Crystal record: KGeH3 (R3m)

This crystal was built from CsGeH3 (R3m) by replacing Cs by K.

The geometry is from PBEsol (Quantum ESPRESSO, 45 Ry cutoff) under symmetry constraints. Single-point runs followed with G0W0@r2SCAN (VASP). Values from the machine-learned potential PET-OMAD-S follow a separate relaxation.

Computing times, on virtual CPUs of a shared Intel Xeon server
Method | k-points | One run
PBEsol (Quantum ESPRESSO) | 6×6×6 | 49 s on 1 CPU
r2SCAN (VASP) | 6×6×6 | not given
HLE17 (VASP) | 6×6×6 | not given
DD-r2SCANH (VASP) | 3×3×3 | not given
HSE06 (VASP) | 4×4×4 | not given
G0W0@r2SCAN (VASP) | 4×4×4 | not given
QSGW (VASP) | 2×2×2 | not given
PET-OMAD-S | n/a | under 1 s on 1 CPU
One run is the wall time to compute the 5-atom cell from scratch, at fixed geometry with those k-points, plus any analysis of its bands, orbitals and charges, which differs between methods. One run of DD-r2SCANH (VASP) leaves out the run for its permittivity. Semilocal runs correct the energies, forces and stresses of HSE06 (VASP) for a coarse k-mesh, and a single run's time leaves them out.

A machine-learned potential finds that this structure, once disturbed, distorts and gains at least 26 meV per atom. The G0W0@r2SCAN gap is rough, as its basis and k-mesh aren't fully converged.

Property | PBEsol | G0W0@r2SCAN | PET-OMAD-S
Band gap (eV) | 1.71 | 3.31 | n/a
Formation energy (eV/atom) | −0.122 | n/a | −0.117
Volume per atom (Å³) | 15.82 | n/a | 16.68
Harmonic-mean electron mass (m_e) | 0.595 | n/a | n/a

In PBEsol the gap is indirect; the valence edge is mainly Ge p. QSGW tends to overestimate gaps. The self-consistent QSGW in the program VASP gives a band gap of 3.73 eV. Local-orbital LDA in the program SIESTA disagrees on the formation energy, giving −0.260 eV/atom. The hybrid HSE06 in the program VASP disagrees on the volume per atom, giving 17.97 Å³.

At 0 K, PBEsol finds almost no stiffness against one strain.

data_KGeH3
_symmetry_space_group_name_H-M 'R3m'
_symmetry_Int_Tables_number 160
_cell_length_a 6.278
_cell_length_b 6.278
_cell_length_c 6.953
_cell_angle_alpha 90
_cell_angle_beta 90
_cell_angle_gamma 120
loop_
_atom_site_label
_atom_site_fract_x
_atom_site_fract_y
_atom_site_fract_z
H1 0.2095 0.419 0.274
Ge1 0 0 0.4759
K1 0 0 0.9928